Relaxed structures: Sb2Se3

A uniaxial stress strained Sb2Se3 along [010]. Positive strain is tensile. The atoms and the rest of the lattice relaxed, so that the only stress is the imposed one.

Sb2Se3 (Pnma), -0.75% uniaxial strain along [010], relaxed in PBE+D3(BJ) (VASP):
{"group": "Pnma", "cell": {"a": 11.701, "b": 3.959, "c": 11.345}, "sites": [["Sb", "4c", 0.0196, 0.25, 0.3297], ["Sb", "4c", 0.1512, 0.75, 0.0403], ["Se", "4c", 0.0557, 0.25, 0.8665], ["Se", "4c", 0.1295, 0.75, 0.4478], ["Se", "4c", 0.2165, 0.25, 0.1995]]}

Sb2Se3 (Pnma), +0.75% uniaxial strain along [010], relaxed in PBE+D3(BJ) (VASP):
{"group": "Pnma", "cell": {"a": 11.65, "b": 4.019, "c": 11.281}, "sites": [["Sb", "4c", 0.018, 0.25, 0.3294], ["Sb", "4c", 0.1516, 0.75, 0.0399], ["Se", "4c", 0.0563, 0.25, 0.8668], ["Se", "4c", 0.1284, 0.75, 0.4457], ["Se", "4c", 0.2161, 0.25, 0.1987]]}

Sb2Se3 (Pnma), +1.5% uniaxial strain along [010], other dimensions held, relaxed in PBE+D3(BJ) (VASP):
{"group": "Pnma", "cell": {"a": 11.676, "b": 4.049, "c": 11.313}, "sites": [["Sb", "4c", 0.0189, 0.25, 0.3292], ["Sb", "4c", 0.1508, 0.75, 0.0396], ["Se", "4c", 0.0563, 0.25, 0.8671], ["Se", "4c", 0.1277, 0.75, 0.445], ["Se", "4c", 0.2153, 0.25, 0.1974]]}
